Relaxed structures: PdCuAuSn

Biaxial strain was applied to PdCuAuSn in the (100) plane. Positive strain is tensile. Indices refer to the conventional cell of the ordered crystal (Pmm2). The atoms and the rest of the lattice relaxed, so that the only stress is the imposed one.

PdCuAuSn (Pmm2), relaxed in r2SCAN (VASP):
{"group": "Pmm2", "cell": {"a": 4.508, "b": 5.99, "c": 4.852}, "sites": [["Au", "1b", 0, 0.5, 0.325], ["Au", "1c", 0.5, 0, 0.6562], ["Cu", "2h", 0.5, 0.2511, 0.169], ["Pd", "2g", 0, 0.2501, 0.8373], ["Sn", "1a", 0, 0, 0.31], ["Sn", "1d", 0.5, 0.5, 0.6961]]}

PdCuAuSn (Pmm2), relaxed in PBE (SIESTA):
{"group": "Pmm2", "cell": {"a": 4.606, "b": 6.081, "c": 4.866}, "sites": [["Au", "1b", 0, 0.5, 0.3121], ["Au", "1c", 0.5, 0, 0.6773], ["Cu", "2h", 0.5, 0.2513, 0.1754], ["Pd", "2g", 0, 0.2505, 0.8287], ["Sn", "1a", 0, 0, 0.3088], ["Sn", "1d", 0.5, 0.5, 0.6935]]}

PdCuAuSn (Pmm2), -1.2% biaxial strain in the (100) plane, relaxed in r2SCAN (VASP):
{"group": "Pmm2", "cell": {"a": 4.573, "b": 5.918, "c": 4.794}, "sites": [["Au", "1b", 0, 0.5, 0.3238], ["Au", "1c", 0.5, 0, 0.6601], ["Cu", "2h", 0.5, 0.2512, 0.1699], ["Pd", "2g", 0, 0.2493, 0.8347], ["Sn", "1a", 0, 0, 0.3129], ["Sn", "1d", 0.5, 0.5, 0.694]]}

PdCuAuSn (Pmm2), -1.2% biaxial strain in the (100) plane, relaxed in PBEsol (GPAW):
{"group": "Pmm2", "cell": {"a": 4.551, "b": 5.863, "c": 4.769}, "sites": [["Au", "1b", 0, 0.5, 0.323], ["Au", "1c", 0.5, 0, 0.6637], ["Cu", "2h", 0.5, 0.2499, 0.1699], ["Pd", "2g", 0, 0.2495, 0.8336], ["Sn", "1a", 0, 0, 0.3134], ["Sn", "1d", 0.5, 0.5, 0.6928]]}

PdCuAuSn (Pmm2), -1.2% biaxial strain in the (100) plane, relaxed in PBE (SIESTA):
{"group": "Pmm2", "cell": {"a": 4.669, "b": 6.008, "c": 4.806}, "sites": [["Au", "1b", 0, 0.5, 0.311], ["Au", "1c", 0.5, 0, 0.68], ["Cu", "2h", 0.5, 0.2495, 0.1774], ["Pd", "2g", 0, 0.2497, 0.8255], ["Sn", "1a", 0, 0, 0.3098], ["Sn", "1d", 0.5, 0.5, 0.6935]]}

PdCuAuSn (Pmm2), -2.4% biaxial strain in the (100) plane, relaxed in r2SCAN (VASP):
{"group": "Pmm2", "cell": {"a": 4.645, "b": 5.846, "c": 4.736}, "sites": [["Au", "1b", 0, 0.5, 0.3225], ["Au", "1c", 0.5, 0, 0.6638], ["Cu", "2h", 0.5, 0.2505, 0.1712], ["Pd", "2g", 0, 0.2486, 0.8319], ["Sn", "1a", 0, 0, 0.315], ["Sn", "1d", 0.5, 0.5, 0.6924]]}

PdCuAuSn (Pmm2), -2.4% biaxial strain in the (100) plane, relaxed in PBEsol (GPAW):
{"group": "Pmm2", "cell": {"a": 4.624, "b": 5.791, "c": 4.712}, "sites": [["Au", "1b", 0, 0.5, 0.3218], ["Au", "1c", 0.5, 0, 0.6669], ["Cu", "2h", 0.5, 0.2501, 0.1715], ["Pd", "2g", 0, 0.2487, 0.8309], ["Sn", "1a", 0, 0, 0.3151], ["Sn", "1d", 0.5, 0.5, 0.6914]]}

PdCuAuSn (Pmm2), -2.4% biaxial strain in the (100) plane, relaxed in PBE (SIESTA):
{"group": "Pmm2", "cell": {"a": 4.734, "b": 5.935, "c": 4.748}, "sites": [["Au", "1b", 0, 0.5, 0.3093], ["Au", "1c", 0.5, 0, 0.6831], ["Cu", "2h", 0.5, 0.25, 0.1805], ["Pd", "2g", 0, 0.249, 0.8218], ["Sn", "1a", 0, 0, 0.3095], ["Sn", "1d", 0.5, 0.5, 0.6937]]}

PdCuAuSn (Pmm2), -3.6% biaxial strain in the (100) plane, relaxed in r2SCAN (VASP):
{"group": "Pmm2", "cell": {"a": 4.714, "b": 5.774, "c": 4.678}, "sites": [["Au", "1b", 0, 0.5, 0.3214], ["Au", "1c", 0.5, 0, 0.667], ["Cu", "2h", 0.5, 0.2504, 0.1727], ["Pd", "2g", 0, 0.2481, 0.8295], ["Sn", "1a", 0, 0, 0.3162], ["Sn", "1d", 0.5, 0.5, 0.691]]}

PdCuAuSn (Pmm2), -3.6% biaxial strain in the (100) plane, relaxed in PBEsol (GPAW):
{"group": "Pmm2", "cell": {"a": 4.691, "b": 5.72, "c": 4.654}, "sites": [["Au", "1b", 0, 0.5, 0.3209], ["Au", "1c", 0.5, 0, 0.6695], ["Cu", "2h", 0.5, 0.2506, 0.1728], ["Pd", "2g", 0, 0.248, 0.8288], ["Sn", "1a", 0, 0, 0.3163], ["Sn", "1d", 0.5, 0.5, 0.6902]]}

PdCuAuSn (Pmm2), -3.6% biaxial strain in the (100) plane, relaxed in PBE (SIESTA):
{"group": "Pmm2", "cell": {"a": 4.799, "b": 5.862, "c": 4.69}, "sites": [["Au", "1b", 0, 0.5, 0.308], ["Au", "1c", 0.5, 0, 0.6856], ["Cu", "2h", 0.5, 0.2499, 0.1831], ["Pd", "2g", 0, 0.2483, 0.8185], ["Sn", "1a", 0, 0, 0.3089], ["Sn", "1d", 0.5, 0.5, 0.6944]]}

PdCuAuSn (Pmm2), -3.6% biaxial strain in the (100) plane, other dimensions held, relaxed in r2SCAN (VASP):
{"group": "Pmm2", "cell": {"a": 4.508, "b": 5.774, "c": 4.678}, "sites": [["Au", "1b", 0, 0.5, 0.3216], ["Au", "1c", 0.5, 0, 0.6654], ["Cu", "2h", 0.5, 0.2507, 0.1729], ["Pd", "2g", 0, 0.2492, 0.8311], ["Sn", "1a", 0, 0, 0.3128], ["Sn", "1d", 0.5, 0.5, 0.6923]]}

PdCuAuSn (Pmm2), -3.6% biaxial strain in the (100) plane, other dimensions held, relaxed in PBEsol (GPAW):
{"group": "Pmm2", "cell": {"a": 4.487, "b": 5.72, "c": 4.654}, "sites": [["Au", "1b", 0, 0.5, 0.3217], ["Au", "1c", 0.5, 0, 0.667], ["Cu", "2h", 0.5, 0.2503, 0.1725], ["Pd", "2g", 0, 0.2492, 0.8308], ["Sn", "1a", 0, 0, 0.3132], ["Sn", "1d", 0.5, 0.5, 0.6917]]}

PdCuAuSn (Pmm2), -3.6% biaxial strain in the (100) plane, other dimensions held, relaxed in PBE (SIESTA):
{"group": "Pmm2", "cell": {"a": 4.607, "b": 5.862, "c": 4.69}, "sites": [["Au", "1b", 0, 0.5, 0.3097], ["Au", "1c", 0.5, 0, 0.683], ["Cu", "2h", 0.5, 0.2498, 0.1809], ["Pd", "2g", 0, 0.2494, 0.8216], ["Sn", "1a", 0, 0, 0.308], ["Sn", "1d", 0.5, 0.5, 0.6942]]}
